Relaxed structures: Ir2ZnGa

In Ir2ZnGa, every Zn atom was replaced by Mn, Cd or In. Each began in the structure of Ir2ZnGa, and the atoms and the lattice relaxed within its symmetry.

Ir2ZnGa (P4/mmm), relaxed in optB86b-vdW (VASP):
{"group": "P4/mmm", "cell": {"a": 3.022, "c": 6.052}, "sites": [["Ga", "1d", 0.5, 0.5, 0.5], ["Ir", "2g", 0, 0, 0.2543], ["Zn", "1c", 0.5, 0.5, 0]]}

Ir2ZnGa (P4/mmm), relaxed in mBEEF (VASP):
{"group": "P4/mmm", "cell": {"a": 2.983, "c": 5.979}, "sites": [["Ga", "1d", 0.5, 0.5, 0.5], ["Ir", "2g", 0, 0, 0.2547], ["Zn", "1c", 0.5, 0.5, 0]]}

Ir2ZnGa (P4/mmm), relaxed in LDA (SIESTA):
{"group": "P4/mmm", "cell": {"a": 2.981, "c": 5.973}, "sites": [["Ga", "1d", 0.5, 0.5, 0.5], ["Ir", "2g", 0, 0, 0.2524], ["Zn", "1c", 0.5, 0.5, 0]]}

Ir2MnGa (P4/mmm), spin-polarized, relaxed in r2SCAN (our DFT code):
{"group": "P4/mmm", "cell": {"a": 3.036, "c": 6.047}, "sites": [["Ga", "1d", 0.5, 0.5, 0.5], ["Ir", "2g", 0, 0, 0.2562], ["Mn", "1c", 0.5, 0.5, 0]]}

Ir2MnGa (P4/mmm), spin-polarized, relaxed in PBEsol (our DFT code):
{"group": "P4/mmm", "cell": {"a": 3.031, "c": 5.935}, "sites": [["Ga", "1d", 0.5, 0.5, 0.5], ["Ir", "2g", 0, 0, 0.2505], ["Mn", "1c", 0.5, 0.5, 0]]}

Ir2MnGa (P4/mmm), spin-polarized, relaxed in optB86b-vdW (VASP):
{"group": "P4/mmm", "cell": {"a": 3.05, "c": 5.977}, "sites": [["Ga", "1d", 0.5, 0.5, 0.5], ["Ir", "2g", 0, 0, 0.251], ["Mn", "1c", 0.5, 0.5, 0]]}

Ir2MnGa (P4/mmm), spin-polarized, relaxed in mBEEF (VASP):
{"group": "P4/mmm", "cell": {"a": 3.017, "c": 5.947}, "sites": [["Ga", "1d", 0.5, 0.5, 0.5], ["Ir", "2g", 0, 0, 0.2547], ["Mn", "1c", 0.5, 0.5, 0]]}

Ir2MnGa (P4/mmm), spin-polarized, relaxed in HSE06 (our DFT code):
{"group": "P4/mmm", "cell": {"a": 3.035, "c": 6.1}, "sites": [["Ga", "1d", 0.5, 0.5, 0.5], ["Ir", "2g", 0, 0, 0.2603], ["Mn", "1c", 0.5, 0.5, 0]]}

Ir2CdGa (P4/mmm), relaxed in PBEsol (our DFT code):
{"group": "P4/mmm", "cell": {"a": 3.021, "c": 6.553}, "sites": [["Cd", "1c", 0.5, 0.5, 0], ["Ga", "1d", 0.5, 0.5, 0.5], ["Ir", "2g", 0, 0, 0.2799]]}

Ir2CdGa (P4/mmm), relaxed in optB86b-vdW (VASP):
{"group": "P4/mmm", "cell": {"a": 3.041, "c": 6.631}, "sites": [["Cd", "1c", 0.5, 0.5, 0], ["Ga", "1d", 0.5, 0.5, 0.5], ["Ir", "2g", 0, 0, 0.2812]]}

Ir2CdGa (P4/mmm), relaxed in mBEEF (VASP):
{"group": "P4/mmm", "cell": {"a": 2.998, "c": 6.636}, "sites": [["Cd", "1c", 0.5, 0.5, 0], ["Ga", "1d", 0.5, 0.5, 0.5], ["Ir", "2g", 0, 0, 0.2844]]}

Ir2CdGa (P4/mmm), relaxed in HSE06 (our DFT code):
{"group": "P4/mmm", "cell": {"a": 3.043, "c": 6.521}, "sites": [["Cd", "1c", 0.5, 0.5, 0], ["Ga", "1d", 0.5, 0.5, 0.5], ["Ir", "2g", 0, 0, 0.2806]]}

Ir2InGa (P4/mmm), relaxed in optB86b-vdW (VASP):
{"group": "P4/mmm", "cell": {"a": 2.996, "c": 6.892}, "sites": [["Ga", "1d", 0.5, 0.5, 0.5], ["In", "1c", 0.5, 0.5, 0], ["Ir", "2g", 0, 0, 0.2775]]}

Ir2InGa (P4/mmm), relaxed in mBEEF (VASP):
{"group": "P4/mmm", "cell": {"a": 2.956, "c": 6.825}, "sites": [["Ga", "1d", 0.5, 0.5, 0.5], ["In", "1c", 0.5, 0.5, 0], ["Ir", "2g", 0, 0, 0.278]]}

Ir2InGa (P4/mmm), relaxed in LDA (SIESTA):
{"group": "P4/mmm", "cell": {"a": 2.956, "c": 6.855}, "sites": [["Ga", "1d", 0.5, 0.5, 0.5], ["In", "1c", 0.5, 0.5, 0], ["Ir", "2g", 0, 0, 0.2779]]}

Ir2MnGa (P4/mmm), held on the lattice of Ir2ZnGa, spin-polarized, relaxed in r2SCAN (our DFT code):
{"group": "P4/mmm", "cell": {"a": 3.008, "c": 6.023}, "sites": [["Ga", "1d", 0.5, 0.5, 0.5], ["Ir", "2g", 0, 0, 0.2556], ["Mn", "1c", 0.5, 0.5, 0]]}

Ir2MnGa (P4/mmm), held on the lattice of Ir2ZnGa, spin-polarized, relaxed in PBEsol (our DFT code):
{"group": "P4/mmm", "cell": {"a": 3.0, "c": 6.003}, "sites": [["Ga", "1d", 0.5, 0.5, 0.5], ["Ir", "2g", 0, 0, 0.2507], ["Mn", "1c", 0.5, 0.5, 0]]}

Ir2MnGa (P4/mmm), held on the lattice of Ir2ZnGa, spin-polarized, relaxed in optB86b-vdW (VASP):
{"group": "P4/mmm", "cell": {"a": 3.022, "c": 6.052}, "sites": [["Ga", "1d", 0.5, 0.5, 0.5], ["Ir", "2g", 0, 0, 0.2512], ["Mn", "1c", 0.5, 0.5, 0]]}

Ir2MnGa (P4/mmm), held on the lattice of Ir2ZnGa, spin-polarized, relaxed in mBEEF (VASP):
{"group": "P4/mmm", "cell": {"a": 2.983, "c": 5.979}, "sites": [["Ga", "1d", 0.5, 0.5, 0.5], ["Ir", "2g", 0, 0, 0.2547], ["Mn", "1c", 0.5, 0.5, 0]]}

Ir2MnGa (P4/mmm), held on the lattice of Ir2ZnGa, spin-polarized, relaxed in HSE06 (our DFT code):
{"group": "P4/mmm", "cell": {"a": 3.007, "c": 6.029}, "sites": [["Ga", "1d", 0.5, 0.5, 0.5], ["Ir", "2g", 0, 0, 0.259], ["Mn", "1c", 0.5, 0.5, 0]]}
